Relaxed structures: TiSiC2

One point defect at a time was put into TiSiC2: C vacancy (next to 1 Si and 3 Ti); Ti vacancy; O interstitial. The perfect cell has 28 atoms. Its lattice was held, and the atoms relaxed.

A neutral C vacancy (next to 1 Si and 3 Ti) in TiSiC2 (R3m), 28-atom cell, relaxed in PBEsol (GPAW):
{"group": "R3", "cell": {"a": 8.396, "c": 16.005}, "sites": [["C", "3a", 0, 0, 0.2788], ["C", "9b", 0.0475, 0.2418, 0.9469], ["C", "9b", 0.0501, 0.242, 0.4574], ["C", "9b", 0.1411, 0.7236, 0.7913], ["C", "9b", 0.1423, 0.7139, 0.281], ["Si", "3a", 0, 0, 0.9199], ["Si", "9b", 0.0472, 0.2375, 0.577], ["Si", "9b", 0.1429, 0.7146, 0.9105], ["Ti", "3a", 0, 0, 0.4087], ["Ti", "9b", 0.0525, 0.2363, 0.076], ["Ti", "9b", 0.154, 0.715, 0.4102]]}

A neutral Ti vacancy in TiSiC2 (R3m), 28-atom cell, spin-polarized, relaxed in PBEsol (GPAW):
{"group": "R3", "cell": {"a": 8.396, "c": 16.005}, "sites": [["C", "3a", 0, 0, 0.0769], ["C", "3a", 0, 0, 0.5533], ["C", "9b", 0.0436, 0.2302, 0.7479], ["C", "9b", 0.0469, 0.2378, 0.2319], ["C", "9b", 0.1404, 0.714, 0.568], ["C", "9b", 0.1483, 0.7236, 0.0761], ["Si", "3a", 0, 0, 0.1958], ["Si", "9b", 0.0463, 0.2342, 0.8652], ["Si", "9b", 0.1418, 0.7161, 0.1956], ["Ti", "9b", 0.0576, 0.2451, 0.3615], ["Ti", "9b", 0.1429, 0.7193, 0.6967]]}

A neutral O interstitial in TiSiC2 (R3m), 28-atom cell, relaxed in PBEsol (GPAW):
29
Lattice="1.5866 -4.5802 5.3349 -3.1733 -3.6642 -5.3349 4.7599 -0.916 -5.3349" pbc="T T T"
Ti 3.139 -3.652 -7.415
Ti 1.569 -6.391 -7.348
Ti -0.047 -3.626 -7.33
O 3.154 -2.772 -5.643
C 3.15 -4.155 -5.363
C 3.195 -9.008 -5.264
C 1.505 -6.486 -5.259
C 0.006 -3.691 -5.278
Si 3.17 -7.251 -4.675
Si 1.489 -4.722 -4.665
Si -1.636 -4.54 -4.712
Si 3.148 -1.408 -4.626
C -0.065 -7.29 -2.751
C 3.109 -7.281 -2.788
C -1.636 -4.594 -2.836
C 1.54 -4.589 -2.776
C 4.736 -4.58 -2.766
C 0.018 -1.851 -2.795
C 3.164 -1.789 -2.824
Ti -0.063 -5.455 -1.968
Ti 3.139 -5.478 -1.973
Ti 1.584 -2.749 -2.029
C 1.507 -2.699 0.05
C 0.048 -5.553 0.099
C 3.077 -5.372 0.096
Si 1.606 -6.452 0.657
Si 0.055 -3.778 0.676
Si 3.067 -3.602 0.678
Ti 1.551 -4.589 3.351
